Relaxed structures: Mn2AsP2

Biaxial strain was applied to Mn2AsP2 in the (11-20) plane. Positive strain is tensile. Indices refer to the conventional cell of the ordered crystal (P63/mmc). The atoms and the rest of the lattice relaxed, so that the only stress is the imposed one.

Mn2AsP2 (P63/mmc), +0.75% biaxial strain in the (11-20) plane, relaxed in rev-vdW-DF2 (VASP):
{"group": "Cmcm", "cell": {"a": 2.959, "b": 5.193, "c": 16.959}, "sites": [["As", "4c", 0, 0.3324, 0.25], ["Mn", "8f", 0, 0.0003, 0.6456], ["P", "8f", 0, 0.3323, 0.5591]]}

Mn2AsP2 (P63/mmc), +1.5% biaxial strain in the (11-20) plane, relaxed in rev-vdW-DF2 (VASP):
{"group": "Cmcm", "cell": {"a": 2.944, "b": 5.232, "c": 17.085}, "sites": [["As", "4c", 0, 0.332, 0.25], ["Mn", "8f", 0, 0.0006, 0.6456], ["P", "8f", 0, 0.3313, 0.5598]]}

Mn2AsP2 (P63/mmc), +2.25% biaxial strain in the (11-20) plane, relaxed in rev-vdW-DF2 (VASP):
{"group": "Cmcm", "cell": {"a": 2.932, "b": 5.271, "c": 17.212}, "sites": [["As", "4c", 0, 0.3345, 0.25], ["Mn", "8f", 0, 0.0013, 0.1457], ["P", "8f", 0, 0.3279, 0.5605]]}

Mn2AsP2 (P63/mmc), +2.25% biaxial strain in the (11-20) plane, other dimensions held, relaxed in rev-vdW-DF2 (VASP):
{"group": "Cmcm", "cell": {"a": 2.976, "b": 5.271, "c": 17.212}, "sites": [["As", "4c", 0, 0.3346, 0.25], ["Mn", "8f", 0, 0.0014, 0.1461], ["P", "8f", 0, 0.3294, 0.5613]]}
